Relaxed structures: AgHS

In AgHS, one S atom in 16 was replaced by F or Se. All runs used one cell of 48 atoms, in which the atoms and the lattice relaxed.

AgHS (C2/m), relaxed in r2SCAN+D3(BJ):
{"group": "C2/m", "cell": {"a": 7.584, "b": 4.364, "c": 5.965, "beta": 90.91}, "sites": [["Ag", "4i", 0.004, 0, 0.2588], ["H", "4i", 0.1664, 0.5, 0.9794], ["S", "4i", 0.1636, 0.5, 0.7536]]}

F substituting for S in AgHS (C2/m), 1 in 16, relaxed in r2SCAN:
48
Lattice="7.8853 0 -5.6728 -7.5616 0 -6.3841 -0.1618 8.9068 6.0285" pbc="T T T"
Ag 0.181 0 -10.631
Ag 0.402 0 -7.7
S -0.967 2.135 -7.568
Ag 0.197 4.383 -7.639
S 2.888 0 -7.407
F -4.892 0 -7.335
H -4.971 0 -6.401
H -0.973 2.116 -6.22
H -1.146 6.569 -6.226
H -2.404 0 -6.074
H 2.773 0 -6.064
H 2.629 4.369 -6.046
H 1.469 6.701 -5.953
H -2.42 4.551 -5.948
H 1.492 2.166 -5.774
H 5.121 0 -5.554
S -6.313 2.174 -4.964
S -2.529 0 -4.733
Ag -3.752 2.27 -4.717
S -2.449 4.472 -4.602
S 1.41 6.732 -4.609
Ag 0.144 4.48 -4.528
Ag -3.806 6.672 -4.535
Ag 0.049 0 -4.449
S 1.368 2.215 -4.434
Ag 3.972 6.637 -4.362
S 5.192 0 -4.208
Ag 3.917 2.235 -4.179
S 5.275 4.435 -4.246
Ag -3.805 2.237 -1.758
Ag -0.719 0 -1.651
S -5.162 4.396 -1.719
Ag -3.446 6.103 -1.711
Ag 0.035 4.524 -1.61
S -1.262 2.348 -1.546
S -1.128 6.772 -1.54
Ag 4.277 2.804 -1.356
S 2.562 4.511 -1.364
Ag 3.918 6.669 -1.403
S 6.461 6.559 -1.19
H -1.308 2.338 -0.198
H -1.135 6.791 -0.191
H 2.467 4.538 -0.018
H 1.307 2.206 0.075
H -2.582 4.356 0.08
H 1.33 6.741 0.254
Ag -0.018 4.427 1.501
S 1.206 6.692 1.595

F substituting for S in AgHS (C2/m), 1 in 16, relaxed in PBEsol:
48
Lattice="7.7327 0 -5.5319 -7.4449 0 -6.2665 -0.1439 8.7568 5.8992" pbc="T T T"
Ag 0.153 0 -10.42
Ag 0.369 0 -7.52
Ag 0.187 4.324 -7.475
S -0.946 2.11 -7.398
F -4.848 0 -7.197
S 2.816 0 -7.216
H -4.978 0 -6.255
H -2.389 0 -5.999
H -0.959 2.087 -6.031
H -1.129 6.455 -6.032
H 2.688 0 -5.856
H -2.406 4.441 -5.881
H 1.436 6.567 -5.873
H 2.554 4.31 -5.848
H 1.47 2.133 -5.716
H 5.029 0 -5.483
S -6.224 2.145 -4.88
S -2.491 0 -4.64
Ag -3.708 2.218 -4.615
S -2.424 4.388 -4.513
Ag 0.117 4.393 -4.452
Ag -3.742 6.553 -4.473
S 1.365 6.612 -4.513
Ag 0.039 0 -4.387
S 1.337 2.177 -4.359
Ag 3.881 6.538 -4.248
S 5.086 0 -4.117
Ag 3.847 2.203 -4.105
S 5.165 4.369 -4.146
Ag -3.741 2.196 -1.69
S -5.068 4.319 -1.68
Ag -3.369 5.986 -1.684
Ag -0.708 0 -1.617
Ag 0.043 4.433 -1.576
S -1.246 2.311 -1.5
S -1.09 6.647 -1.499
Ag 4.22 2.771 -1.316
S 2.521 4.438 -1.312
Ag 3.848 6.561 -1.323
S 6.343 6.446 -1.133
H -1.273 2.301 -0.132
H -1.103 6.67 -0.131
H 1.292 2.189 0.026
H -2.55 4.316 0.018
H 2.41 4.447 0.051
H 1.326 6.624 0.183
Ag -0.027 4.364 1.447
S 1.193 6.58 1.54

F substituting for S in AgHS (C2/m), 1 in 16, relaxed in r2SCAN+D3(BJ):
48
Lattice="7.8294 0 -5.5116 -7.5334 0 -6.2378 -0.148 8.852 5.8747" pbc="T T T"
Ag 0.159 0 -10.361
Ag 0.399 0 -7.478
S -0.991 2.109 -7.378
Ag 0.175 4.339 -7.431
F -4.889 0 -7.234
S 2.872 0 -7.205
H -4.971 0 -6.3
H -2.406 0 -5.957
H -1.001 2.096 -6.029
H -1.143 6.529 -6.03
H 2.753 0 -5.863
H 2.597 4.353 -5.857
H -2.413 4.509 -5.833
H 1.453 6.662 -5.831
H 1.466 2.16 -5.653
H 5.094 0 -5.42
S -6.286 2.156 -4.85
S -2.524 0 -4.617
Ag -3.743 2.25 -4.603
S -2.447 4.443 -4.488
Ag -3.8 6.633 -4.452
S 1.396 6.696 -4.487
Ag 0.048 0 -4.358
Ag 0.128 4.459 -4.419
S 1.347 2.206 -4.312
Ag 3.938 6.602 -4.239
S 5.155 0 -4.074
Ag 3.882 2.219 -4.089
S 5.234 4.409 -4.124
Ag -3.775 2.234 -1.694
S -5.137 4.376 -1.691
Ag -3.476 6.139 -1.663
Ag -0.642 0 -1.591
Ag 0.027 4.513 -1.557
S -1.243 2.333 -1.503
S -1.139 6.743 -1.503
Ag 4.205 2.712 -1.3
S 2.545 4.476 -1.328
Ag 3.906 6.618 -1.331
S 6.438 6.519 -1.14
H -1.291 2.323 -0.156
H -1.149 6.756 -0.155
H 1.305 2.19 0.043
H -2.561 4.343 0.041
H 2.449 4.499 0.018
H 1.318 6.692 0.222
Ag -0.02 4.393 1.456
S 1.199 6.646 1.563

Se substituting for S in AgHS (C2/m), 1 in 16, relaxed in r2SCAN:
48
Lattice="7.8042 0 -5.7845 -7.4526 0 -6.4713 -0.1758 8.7994 6.1279" pbc="T T T"
Ag 0.284 0 -10.668
Se -4.839 0 -7.958
Ag 0.251 0 -7.741
S -0.992 2.206 -7.684
Ag 0.259 4.417 -7.722
S 2.781 0 -7.527
H -4.906 0 -6.488
H -1.053 2.201 -6.338
H -1.113 6.582 -6.34
H 2.714 0 -6.181
H 2.72 4.382 -6.163
H -2.364 0 -6.075
H -2.381 4.4 -6.069
H 1.44 2.211 -5.916
H 1.437 6.594 -5.903
H 5.262 0 -5.757
S -6.254 2.206 -4.901
S -2.423 0 -4.729
Ag -3.718 2.189 -4.705
S -2.442 4.395 -4.723
Ag -3.711 6.604 -4.703
S 1.382 2.203 -4.57
S 1.374 6.593 -4.557
Ag 0.113 0 -4.533
Ag 0.093 4.397 -4.526
S 5.201 0 -4.411
Ag 3.917 2.195 -4.359
S 5.187 4.404 -4.379
Ag 3.91 6.61 -4.362
Ag -3.756 2.19 -1.772
Ag -3.677 6.514 -1.773
S -5.024 4.382 -1.724
Ag -0.03 0 -1.613
S -1.231 2.221 -1.559
Ag 0.083 4.383 -1.595
S -1.168 6.593 -1.556
Ag 3.952 2.285 -1.43
S 2.604 4.417 -1.381
Ag 3.873 6.61 -1.428
S 6.398 6.578 -1.215
H -1.288 2.217 -0.212
H -1.228 6.599 -0.21
H 2.544 4.417 -0.035
H -2.556 4.4 0.059
H 1.261 2.205 0.225
H 1.264 6.588 0.212
Ag -0.083 4.403 1.602
S 1.206 6.597 1.558

Se substituting for S in AgHS (C2/m), 1 in 16, relaxed in PBEsol:
48
Lattice="7.6634 0 -5.6348 -7.3299 0 -6.3197 -0.1667 8.6537 5.9772" pbc="T T T"
Ag 0.27 0 -10.432
Se -4.762 0 -7.766
Ag 0.24 0 -7.531
S -0.978 2.171 -7.48
Ag 0.245 4.346 -7.513
S 2.728 0 -7.326
H -4.834 0 -6.275
H -1.036 2.165 -6.116
H -1.106 6.474 -6.12
H -2.33 0 -6
H 2.658 0 -5.961
H -2.345 4.328 -5.984
H 2.662 4.309 -5.941
H 1.418 2.175 -5.833
H 1.41 6.483 -5.827
H 5.163 0 -5.674
S -6.151 2.169 -4.805
S -2.389 0 -4.635
Ag -3.658 2.154 -4.615
S -2.405 4.323 -4.619
Ag -3.651 6.495 -4.603
S 1.354 2.166 -4.468
S 1.346 6.485 -4.462
Ag 0.104 0 -4.446
Ag 0.088 4.324 -4.435
S 5.105 0 -4.309
Ag 3.846 2.159 -4.261
S 5.092 4.331 -4.277
Ag 3.839 6.5 -4.273
Ag -3.695 2.155 -1.712
S -4.939 4.311 -1.671
Ag -3.611 6.404 -1.709
Ag -0.038 0 -1.556
S -1.213 2.185 -1.507
Ag 0.079 4.308 -1.535
S -1.144 6.483 -1.503
Ag 3.886 2.249 -1.367
Ag 3.801 6.498 -1.37
S 2.557 4.343 -1.328
S 6.283 6.469 -1.165
H -1.273 2.18 -0.143
H -1.203 6.489 -0.138
H -2.511 4.326 -0.007
H 2.495 4.344 0.036
H 1.251 6.479 0.145
H 1.244 2.171 0.151
Ag -0.078 4.33 1.542
S 1.187 6.488 1.509

Se substituting for S in AgHS (C2/m), 1 in 16, relaxed in r2SCAN+D3(BJ):
48
Lattice="7.749 0 -5.5985 -7.4511 0 -6.3322 -0.149 8.7502 5.9653" pbc="T T T"
Ag 0.229 0 -10.404
Se -4.846 0 -7.767
Ag 0.229 0 -7.52
S -1.012 2.194 -7.486
Ag 0.24 4.389 -7.505
S 2.747 0 -7.318
H -4.914 0 -6.296
H -1.08 2.189 -6.14
H -1.135 6.54 -6.143
H -2.379 0 -5.96
H 2.677 0 -5.972
H -2.4 4.376 -5.951
H 2.684 4.356 -5.956
H 1.411 2.203 -5.788
H 1.408 6.553 -5.777
H 5.219 0 -5.621
S -6.261 2.196 -4.798
S -2.44 0 -4.614
Ag -3.738 2.174 -4.611
S -2.466 4.37 -4.605
Ag -3.73 6.57 -4.606
Ag 0.084 0 -4.431
S 1.348 2.192 -4.443
Ag 0.056 4.371 -4.419
S 1.339 6.554 -4.431
S 5.155 0 -4.275
Ag 3.87 2.18 -4.239
S 5.134 4.38 -4.238
Ag 3.862 6.576 -4.244
Ag -3.732 2.174 -1.73
S -5.001 4.356 -1.703
Ag -3.659 6.48 -1.729
Ag -0.026 0 -1.551
S -1.221 2.212 -1.523
Ag 0.091 4.361 -1.539
S -1.161 6.557 -1.52
Ag 3.941 2.27 -1.362
Ag 3.868 6.576 -1.363
S 2.599 4.395 -1.336
S 6.38 6.539 -1.157
H -1.284 2.21 -0.177
H -1.229 6.561 -0.175
H -2.549 4.374 0.015
H 2.535 4.394 0.01
H 1.259 2.198 0.189
H 1.262 6.548 0.177
Ag -0.093 4.379 1.546
S 1.199 6.558 1.523
